Relaxed structures: FeRh2Al8

The outermost plane of Al on both faces of a (001) film of FeRh2Al8 was replaced by Si, Ga or In. The film has 22 atoms in its cell. They relaxed, at the in-plane lattice that an earlier step gave it.

A (001) film of FeRh2Al8, about 11 Å thick (on the ordered crystal's own axes), spin-polarized, not the ground state, relaxed in PBEsol:
22
Lattice="7.352 0 0 0 4.0377 0 0 0 22.6738" pbc="T T F"
Rh 0 0 6.676
Al 1.549 2.019 6.864
Al 5.803 2.019 6.864
Al 3.676 0 7.241
Al 1.357 0 8.654
Al 5.994 0 8.654
Fe 3.676 2.019 8.692
Al 3.676 0 10.087
Al 1.626 2.019 10.347
Al 5.726 2.019 10.347
Rh 0 0 10.863
Rh 3.676 2.019 11.81
Al 2.05 0 12.327
Al 5.302 0 12.327
Al 0 2.019 12.587
Fe 0 0 13.982
Al 2.318 2.019 14.02
Al 5.033 2.019 14.02
Al 0 2.019 15.433
Al 2.127 0 15.81
Al 5.225 0 15.81
Rh 3.676 2.019 15.997

A (001) film of FeRh2Al8, about 11 Å thick (on the ordered crystal's own axes), with Si for the outermost Al, spin-polarized, relaxed in PBEsol:
22
Lattice="7.352 0 0 0 4.0377 0 0 0 22.3218" pbc="T T F"
Rh 0 0 6.576
Si 1.529 2.019 6.81
Si 5.823 2.019 6.81
Al 3.676 0 6.942
Fe 3.676 2.019 8.429
Al 1.374 0 8.496
Al 5.978 0 8.496
Al 3.676 0 9.892
Al 1.601 2.019 10.184
Al 5.751 2.019 10.184
Rh 0 0 10.699
Rh 3.676 2.019 11.623
Al 2.075 0 12.138
Al 5.277 0 12.138
Al 0 2.019 12.43
Al 2.302 2.019 13.826
Al 5.05 2.019 13.826
Fe 0 0 13.892
Al 0 2.019 15.38
Si 2.147 0 15.512
Si 5.205 0 15.512
Rh 3.676 2.019 15.746

A (001) film of FeRh2Al8, about 11 Å thick (on the ordered crystal's own axes), with Ga for the outermost Al, spin-polarized, relaxed in PBEsol:
22
Lattice="7.352 0 0 0 4.0377 0 0 0 22.3218" pbc="T T F"
Rh 0 0 6.491
Ga 1.57 2.019 6.664
Ga 5.782 2.019 6.664
Al 3.676 0 7.085
Al 1.355 0 8.467
Al 5.997 0 8.467
Fe 3.676 2.019 8.538
Al 3.676 0 9.916
Al 1.629 2.019 10.172
Al 5.723 2.019 10.172
Rh 0 0 10.677
Rh 3.676 2.019 11.645
Al 2.047 0 12.149
Al 5.305 0 12.149
Al 0 2.019 12.406
Fe 0 0 13.784
Al 2.321 2.019 13.855
Al 5.031 2.019 13.855
Al 0 2.019 15.237
Ga 2.106 0 15.658
Ga 5.246 0 15.658
Rh 3.676 2.019 15.831

A (001) film of FeRh2Al8, about 11 Å thick (on the ordered crystal's own axes), with In for the outermost Al, spin-polarized, relaxed in PBEsol:
22
Lattice="7.352 0 0 0 4.0377 0 0 0 22.3218" pbc="T T F"
In 1.746 2.019 6.344
In 5.606 2.019 6.344
Rh 0 0 6.416
Al 3.676 0 7.18
Al 1.336 0 8.443
Al 6.016 0 8.443
Fe 3.676 2.019 8.615
Al 3.676 0 9.94
Al 1.642 2.019 10.161
Al 5.71 2.019 10.161
Rh 0 0 10.655
Rh 3.676 2.019 11.667
Al 2.034 0 12.161
Al 5.318 0 12.161
Al 0 2.019 12.382
Fe 0 0 13.707
Al 2.34 2.019 13.879
Al 5.012 2.019 13.879
Al 0 2.019 15.142
Rh 3.676 2.019 15.905
In 1.93 0 15.978
In 5.422 0 15.978
